Relaxed structures: Ta2NbVO10

The amount of N in Ta2NbVO10 was varied, by putting it in place of one O atom (site 9 of 10) in cells of 28 and 14 atoms. In each cell the atoms and the lattice relaxed.

N substituting for O (site 9 of 10) in Ta2NbVO10 (Pm), 5% N, spin-polarized, relaxed in PBEsol (Quantum ESPRESSO):
28
Lattice="3.787 3.8784 -0.0027 3.787 -3.8784 0.0027 -3.787 0.0089 -12.7586" pbc="T T T"
N 0 -0.084 -12.614
O 3.787 0.008 -12.611
O 0 -1.931 -10.868
V 3.787 -0.357 -10.902
V 0 -0.316 -10.877
O 0 1.905 -10.942
O -1.933 -0.048 -10.476
O 1.933 -0.048 -10.476
O 3.787 -0.073 -8.853
O 0 0.132 -8.861
Ta -1.899 0.154 -8.387
Ta 1.899 0.154 -8.387
O 1.795 -1.867 -8.292
O 1.992 2.011 -8.295
O 1.912 -3.835 -6.425
O 1.875 0.043 -6.428
Nb 1.882 0.177 -4.577
Nb 5.692 0.177 -4.577
O 1.933 -1.888 -4.447
O 1.854 1.991 -4.45
O 0 -0.022 -3.96
O 3.787 0.051 -4.006
O 1.88 0.011 -2.319
O 5.694 0.011 -2.319
Ta 3.787 -0.033 -1.854
Ta 0 -0.039 -1.787
O 3.787 -1.944 -1.715
O 3.787 1.916 -1.671

N substituting for O (site 9 of 10) in Ta2NbVO10 (Pm), 10% N, spin-polarized, relaxed in PBEsol (Quantum ESPRESSO):
14
Lattice="3.7923 0 0 0 3.862 -0.0406 0 -0.1362 12.7867" pbc="T T T"
N 0 3.841 0.117
O 0 1.798 1.737
V 0 3.445 1.807
O 1.896 3.695 2.257
O 0 3.789 3.868
Ta 1.896 0.018 4.368
O 1.896 1.891 4.479
O 1.896 -0.047 6.351
Nb 1.896 0.073 8.189
O 1.896 1.906 8.331
O 0 -0.051 8.801
O 1.896 -0.011 10.474
Ta 0 0.019 10.962
O 0 1.92 11.13
